Crystal record: RhCo3Pt2 (Cm)

RhCo3Pt2 was derived from RhCo3Ni2 (Cm; itself made from Co by substitution) by replacing Ni by Pt.

The geometry is from PBEsol (VASP, 500 eV cutoff) under symmetry constraints. Values from the machine-learned potential PET-OMat-S follow a separate relaxation.

Computing times, on virtual CPUs of a shared server
Method | k-points | One run
PBEsol (VASP) | 10×10×11 | 2.7 min on 16 CPUs
PET-OMat-S | n/a | under 1 s on 1 CPU
One run is the wall time to compute the 6-atom cell from scratch, at fixed geometry with those k-points, plus any analysis of its bands, orbitals and charges, which differs between methods.

A machine-learned potential finds that this structure, once disturbed, distorts and gains at least 89 meV per atom. The density of states is a broadened average over interpolated bands, and can be 20% or more from the value at the Fermi level itself. The spins were started parallel, and another order may lie lower.

data_RhCo3Pt2
_symmetry_space_group_name_H-M 'Cm'
_symmetry_Int_Tables_number 8
_cell_length_a 8.151
_cell_length_b 4.696
_cell_length_c 4.997
_cell_angle_alpha 90
_cell_angle_beta 125.59
_cell_angle_gamma 90
loop_
_atom_site_label
_atom_site_fract_x
_atom_site_fract_y
_atom_site_fract_z
Co1 0.5605 0 0.6093
Co2 0.3741 0.2565 0.7753
Pt1 0.68 0 0.2252
Pt2 0.0429 0 0.3495
Rh1 0.2184 0 0.0154

At 0 K, PET-OMat-S finds it unstable against strain. In PBEsol it is unstable against its elements.

Formation energy (eV/atom): PBEsol gives 0.100, PET-OMat-S gives 0.060
Spin moment per atom (μB): PBEsol gives 1.16
Volume per atom (Å³): PBEsol gives 12.96, PET-OMat-S gives 13.49
Density of states at E_F (states/eV per atom): PBEsol gives 0.97

It has no band gap in PBEsol, and the states at the Fermi level are mainly Co d and Pt d.